Computed properties of CSiO4 (F222)

CSiO4 was derived from GeSiO4 (F222; itself made from SiO2 by substitution) by replacing Ge by Sn, then replacing Sn by C.

Method
PBE: plane-wave DFT (VASP), gave the structure
SevenNet-0+D3(BJ): machine-learned potential, relaxed for itself
r2SCAN: meta-GGA DFT (VASP), at the PBE geometry

Computing times, on virtual CPUs of a shared server
Method | k-points | One run
PBE (VASP) | 7×7×7 | 3.4 min on 1 CPU
r2SCAN (VASP) | 7×7×7 | 9.1 min on 1 CPU
SevenNet-0+D3(BJ) | n/a | 1.1 s on 1 CPU
One run is the wall time to compute the 12-atom cell from scratch, at fixed geometry with those k-points, plus any analysis of its bands, orbitals and charges, which differs between methods.

A machine-learned potential finds that this structure, once disturbed, distorts and gains at least 16 meV per atom. The formation energy's elemental references include diamond-cubic C.

Structure
{"space_group": "F222 (No. 22)", "abc_angstrom": [4.255, 8.804, 13.76], "angles": [90, 90, 90], "sites": [["O", "16k", 0.1096, 0.1172, 0.6407], ["O", "8f", 0, 0.1707, 0], ["O", "8i", 0.25, 0.0699, 0.25], ["Si", "8h", 0.25, 0.25, 0.5735], ["C", "8g", 0, 0, 0.3049]]}

Si has 4 O at 1.61 to 1.63 Å; C has 4 O at 1.36 to 1.44 Å.

Properties
Property | PBE | SevenNet-0+D3(BJ) | r2SCAN
Band gap (eV) | 6.24 | n/a | 6.92
Formation energy (eV/atom) | −1.725 | −1.802 | n/a
Volume per atom (Å³) | 10.74 | 10.64 | n/a
Harmonic-mean electron mass (m_e) | 0.593 | n/a | 0.564
Highest TO phonon at Γ (cm⁻¹) | n/a | 1317 | n/a

In PBE the gap is nearly direct; the valence edge is mainly O p; the conduction edge is mainly O s and Si s.

Stability
At 0 K, local-orbital PBEsol in the program CP2K finds it unstable, with imaginary vibration at the zone centre (down to 153i cm⁻¹).